Relaxed structures: WSnS4

In WSnS4, every W atom was replaced by Ti, Nb, Mo or Ta. Each began in the structure of WSnS4, and the atoms and the lattice relaxed within its symmetry.

WSnS4 (P-6m2), relaxed in optB88-vdW (VASP):
{"group": "P-6m2", "cell": {"a": 3.4, "c": 12.288}, "sites": [["S", "2g", 0, 0, 0.3654], ["S", "2h", "1/3", "2/3", 0.1229], ["Sn", "1d", "1/3", "2/3", 0.5], ["W", "1a", 0, 0, 0]]}

WSnS4 (P-6m2), relaxed in rev-vdW-DF2 (CP2K):
{"group": "P-6m2", "cell": {"a": 3.403, "c": 12.141}, "sites": [["S", "2g", 0, 0, 0.3624], ["S", "2h", "1/3", "2/3", 0.124], ["Sn", "1d", "1/3", "2/3", 0.5], ["W", "1a", 0, 0, 0]]}

TiSnS4 (P-6m2), unstable to distortion according to a learned potential, relaxed in r2SCAN+D3(BJ) (our DFT code):
{"group": "P-6m2", "cell": {"a": 3.464, "c": 12.131}, "sites": [["S", "2g", 0, 0, 0.3671], ["S", "2h", "1/3", "2/3", 0.1207], ["Sn", "1d", "1/3", "2/3", 0.5], ["Ti", "1a", 0, 0, 0]]}

TiSnS4 (P-6m2), unstable to distortion according to a learned potential, relaxed in rVV10 (our DFT code):
{"group": "P-6m2", "cell": {"a": 3.533, "c": 11.832}, "sites": [["S", "2g", 0, 0, 0.3607], ["S", "2h", "1/3", "2/3", 0.1239], ["Sn", "1d", "1/3", "2/3", 0.5], ["Ti", "1a", 0, 0, 0]]}

TiSnS4 (P-6m2), unstable to distortion according to a learned potential, relaxed in optB88-vdW (VASP):
{"group": "P-6m2", "cell": {"a": 3.504, "c": 11.896}, "sites": [["S", "2g", 0, 0, 0.3621], ["S", "2h", "1/3", "2/3", 0.1231], ["Sn", "1d", "1/3", "2/3", 0.5], ["Ti", "1a", 0, 0, 0]]}

TiSnS4 (P-6m2), unstable to distortion according to a learned potential, relaxed in r2SCAN+rVV10 (VASP):
{"group": "P-6m2", "cell": {"a": 3.467, "c": 12.16}, "sites": [["S", "2g", 0, 0, 0.3673], ["S", "2h", "1/3", "2/3", 0.1207], ["Sn", "1d", "1/3", "2/3", 0.5], ["Ti", "1a", 0, 0, 0]]}

TiSnS4 (P-6m2), unstable to distortion according to a learned potential, relaxed in rev-vdW-DF2 (CP2K):
{"group": "P-6m2", "cell": {"a": 3.52, "c": 11.599}, "sites": [["S", "2g", 0, 0, 0.357], ["S", "2h", "1/3", "2/3", 0.1252], ["Sn", "1d", "1/3", "2/3", 0.5], ["Ti", "1a", 0, 0, 0]]}

NbSnS4 (P-6m2), unstable to distortion according to a learned potential, relaxed in r2SCAN+D3(BJ) (our DFT code):
{"group": "P-6m2", "cell": {"a": 3.453, "c": 12.202}, "sites": [["Nb", "1a", 0, 0, 0], ["S", "2g", 0, 0, 0.3676], ["S", "2h", "1/3", "2/3", 0.1243], ["Sn", "1d", "1/3", "2/3", 0.5]]}

NbSnS4 (P-6m2), unstable to distortion according to a learned potential, relaxed in optB88-vdW (VASP):
{"group": "P-6m2", "cell": {"a": 3.489, "c": 12.126}, "sites": [["Nb", "1a", 0, 0, 0], ["S", "2g", 0, 0, 0.3644], ["S", "2h", "1/3", "2/3", 0.1263], ["Sn", "1d", "1/3", "2/3", 0.5]]}

NbSnS4 (P-6m2), unstable to distortion according to a learned potential, relaxed in r2SCAN+rVV10 (VASP):
{"group": "P-6m2", "cell": {"a": 3.462, "c": 12.25}, "sites": [["Nb", "1a", 0, 0, 0], ["S", "2g", 0, 0, 0.3681], ["S", "2h", "1/3", "2/3", 0.1247], ["Sn", "1d", "1/3", "2/3", 0.5]]}

NbSnS4 (P-6m2), unstable to distortion according to a learned potential, relaxed in rev-vdW-DF2 (CP2K):
{"group": "P-6m2", "cell": {"a": 3.496, "c": 11.865}, "sites": [["Nb", "1a", 0, 0, 0], ["S", "2g", 0, 0, 0.3597], ["S", "2h", "1/3", "2/3", 0.1283], ["Sn", "1d", "1/3", "2/3", 0.5]]}

MoSnS4 (P-6m2), relaxed in optB88-vdW (VASP):
{"group": "P-6m2", "cell": {"a": 3.408, "c": 12.209}, "sites": [["Mo", "1a", 0, 0, 0], ["S", "2g", 0, 0, 0.3646], ["S", "2h", "1/3", "2/3", 0.1233], ["Sn", "1d", "1/3", "2/3", 0.5]]}

MoSnS4 (P-6m2), relaxed in r2SCAN+rVV10 (VASP):
{"group": "P-6m2", "cell": {"a": 3.378, "c": 12.243}, "sites": [["Mo", "1a", 0, 0, 0], ["S", "2g", 0, 0, 0.3671], ["S", "2h", "1/3", "2/3", 0.1222], ["Sn", "1d", "1/3", "2/3", 0.5]]}

MoSnS4 (P-6m2), relaxed in rev-vdW-DF2 (CP2K):
{"group": "P-6m2", "cell": {"a": 3.418, "c": 12.038}, "sites": [["Mo", "1a", 0, 0, 0], ["S", "2g", 0, 0, 0.3614], ["S", "2h", "1/3", "2/3", 0.1252], ["Sn", "1d", "1/3", "2/3", 0.5]]}

TaSnS4 (P-6m2), relaxed in rVV10 (our DFT code):
{"group": "P-6m2", "cell": {"a": 3.498, "c": 12.215}, "sites": [["S", "2g", 0, 0, 0.3646], ["S", "2h", "1/3", "2/3", 0.1257], ["Sn", "1d", "1/3", "2/3", 0.5], ["Ta", "1a", 0, 0, 0]]}

TaSnS4 (P-6m2), relaxed in optB88-vdW (VASP):
{"group": "P-6m2", "cell": {"a": 3.472, "c": 12.262}, "sites": [["S", "2g", 0, 0, 0.3658], ["S", "2h", "1/3", "2/3", 0.1248], ["Sn", "1d", "1/3", "2/3", 0.5], ["Ta", "1a", 0, 0, 0]]}

TaSnS4 (P-6m2), relaxed in r2SCAN+rVV10 (VASP):
{"group": "P-6m2", "cell": {"a": 3.444, "c": 12.306}, "sites": [["S", "2g", 0, 0, 0.3685], ["S", "2h", "1/3", "2/3", 0.1235], ["Sn", "1d", "1/3", "2/3", 0.5], ["Ta", "1a", 0, 0, 0]]}

TaSnS4 (P-6m2), relaxed in rev-vdW-DF2 (CP2K):
{"group": "P-6m2", "cell": {"a": 3.472, "c": 12.066}, "sites": [["S", "2g", 0, 0, 0.3619], ["S", "2h", "1/3", "2/3", 0.1262], ["Sn", "1d", "1/3", "2/3", 0.5], ["Ta", "1a", 0, 0, 0]]}

TiSnS4 (P-6m2), held on the lattice of WSnS4, relaxed in r2SCAN+D3(BJ) (our DFT code):
{"group": "P-6m2", "cell": {"a": 3.366, "c": 12.28}, "sites": [["S", "2g", 0, 0, 0.3674], ["S", "2h", "1/3", "2/3", 0.121], ["Sn", "1d", "1/3", "2/3", 0.5], ["Ti", "1a", 0, 0, 0]]}

TiSnS4 (P-6m2), held on the lattice of WSnS4, relaxed in rVV10 (our DFT code):
{"group": "P-6m2", "cell": {"a": 3.427, "c": 12.252}, "sites": [["S", "2g", 0, 0, 0.364], ["S", "2h", "1/3", "2/3", 0.1223], ["Sn", "1d", "1/3", "2/3", 0.5], ["Ti", "1a", 0, 0, 0]]}

TiSnS4 (P-6m2), held on the lattice of WSnS4, relaxed in optB88-vdW (VASP):
{"group": "P-6m2", "cell": {"a": 3.401, "c": 12.289}, "sites": [["S", "2g", 0, 0, 0.365], ["S", "2h", "1/3", "2/3", 0.1216], ["Sn", "1d", "1/3", "2/3", 0.5], ["Ti", "1a", 0, 0, 0]]}

TiSnS4 (P-6m2), held on the lattice of WSnS4, relaxed in r2SCAN+rVV10 (VASP):
{"group": "P-6m2", "cell": {"a": 3.366, "c": 12.311}, "sites": [["S", "2g", 0, 0, 0.3675], ["S", "2h", "1/3", "2/3", 0.121], ["Sn", "1d", "1/3", "2/3", 0.5], ["Ti", "1a", 0, 0, 0]]}

TiSnS4 (P-6m2), held on the lattice of WSnS4, relaxed in rev-vdW-DF2 (CP2K):
{"group": "P-6m2", "cell": {"a": 3.403, "c": 12.144}, "sites": [["S", "2g", 0, 0, 0.3616], ["S", "2h", "1/3", "2/3", 0.123], ["Sn", "1d", "1/3", "2/3", 0.5], ["Ti", "1a", 0, 0, 0]]}
